Relaxed structures: MnAlGe

In MnAlGe, one Mn atom in 8 was replaced by V or Cr. All runs used one cell of 24 atoms, in which the atoms and the lattice relaxed.

V substituting for Mn in MnAlGe (P4/nmm), 1 in 8, spin-polarized, relaxed in r2SCAN:
{"group": "I-4m2", "cell": {"a": 7.755, "c": 11.982}, "sites": [["Al", "8i", 0, 0.2515, 0.8513], ["Al", "8i", 0, 0.2518, 0.3488], ["Ge", "8i", 0, 0.2469, 0.1387], ["Ge", "8i", 0, 0.2488, 0.642], ["Mn", "2b", 0, 0, 0.5], ["Mn", "4f", 0, 0.5, 0.5006], ["Mn", "8g", 0.2431, 0.2431, 0.5], ["V", "2a", 0, 0, 0]]}

V substituting for Mn in MnAlGe (P4/nmm), 1 in 8, spin-polarized, relaxed in PBEsol:
{"group": "I-4m2", "cell": {"a": 7.713, "c": 11.784}, "sites": [["Al", "8i", 0, 0.2519, 0.3511], ["Al", "8i", 0, 0.2532, 0.8518], ["Ge", "8i", 0, 0.2483, 0.1372], ["Ge", "8i", 0, 0.2485, 0.6384], ["Mn", "2b", 0, 0, 0.5], ["Mn", "4f", 0, 0.5, 0.5002], ["Mn", "8g", 0.2449, 0.2449, 0.5], ["V", "2a", 0, 0, 0]]}

Cr substituting for Mn in MnAlGe (P4/nmm), 1 in 8, spin-polarized, relaxed in r2SCAN:
{"group": "I-4m2", "cell": {"a": 7.723, "c": 11.944}, "sites": [["Al", "8i", 0, 0.25, 0.8516], ["Al", "8i", 0, 0.2507, 0.3493], ["Cr", "2a", 0, 0, 0], ["Ge", "8i", 0, 0.2483, 0.139], ["Ge", "8i", 0, 0.2495, 0.6419], ["Mn", "2b", 0, 0, 0.5], ["Mn", "4f", 0, 0.5, 0.5004], ["Mn", "8g", 0.2462, 0.2462, 0.5]]}

Cr substituting for Mn in MnAlGe (P4/nmm), 1 in 8, spin-polarized, relaxed in PBEsol:
{"group": "I-4m2", "cell": {"a": 7.701, "c": 11.722}, "sites": [["Al", "8i", 0, 0.2508, 0.8535], ["Al", "8i", 0, 0.251, 0.3511], ["Cr", "2a", 0, 0, 0], ["Ge", "8i", 0, 0.2489, 0.1362], ["Ge", "8i", 0, 0.2494, 0.6389], ["Mn", "2b", 0, 0, 0.5], ["Mn", "4f", 0, 0.5, 0.5005], ["Mn", "8g", 0.2458, 0.2458, 0.5]]}
